Orthorhombic Ga2Al2PSb3 from first principles

This crystal was built from Ga2Al2PAs3 (Pmm2; itself made from AlAs by substitution) by replacing As by Sb.

VASP relaxed the cell in r2SCAN, with PBE PAW potentials (Al, P, Ga_d, Sb), a 450 eV cutoff, Gaussian smearing of 0.02 eV. A copy was also relaxed with the hybrid HSE06 (VASP) and PBEsol (VASP).

Computing times, on virtual CPUs of a shared Intel Xeon server
Method | k-points | One run
r2SCAN (VASP) | 7×3×5 | not given
PBEsol (VASP) | 7×3×5 | not given
r2SCAN+D3(BJ) (GPAW) | 7×3×5 | 4.2 min on 6 CPUs
HSEsol (VASP) | 4×2×3 | not given
HSE06 (VASP) | 4×2×3 | not given
One run is the wall time to compute the 8-atom cell from scratch, at fixed geometry with those k-points, plus any analysis of its bands, orbitals and charges, which differs between methods. Semilocal runs correct the energies, forces and stresses of HSEsol (VASP) and HSE06 (VASP) for a coarse k-mesh, and a single run's time leaves them out.

Spin-orbit coupling is left out of the properties listed below, though the crystal holds Sb. The formation energy's elemental references include orthorhombic P. The HSE06 k-mesh is coarse, which can put its gap about 0.05 eV off.

Orthorhombic, Pmm2 (No. 25), with a = 4.235 Å, b = 8.480 Å, c = 5.961 Å
Al 2g (0, 0.228, 0.986)
P 1a (0, 0, 0.751)
Ga 1d (1/2, 1/2, 0.489), 1c (1/2, 0, 0.535)
Sb 2h (1/2, 0.239, 0.251), 1b (0, 1/2, 0.751)

Band gap (eV): r2SCAN gives 0.45, HSE06 gives 0.82, PBEsol gives 0.13
Formation energy (eV/atom): r2SCAN gives −0.295, HSE06 gives −0.311, PBEsol gives −0.168
Volume per atom (Å³): r2SCAN gives 26.76, HSE06 gives 26.73, PBEsol gives 26.54
Bulk modulus (GPa): r2SCAN gives 61, PBEsol gives 59

In r2SCAN the gap is indirect; the valence edge is mainly Sb p. GAM in the program VASP disagrees on the formation energy, giving 0.082 eV/atom.

At 0 K, PBEsol finds no imaginary vibration at the zone centre.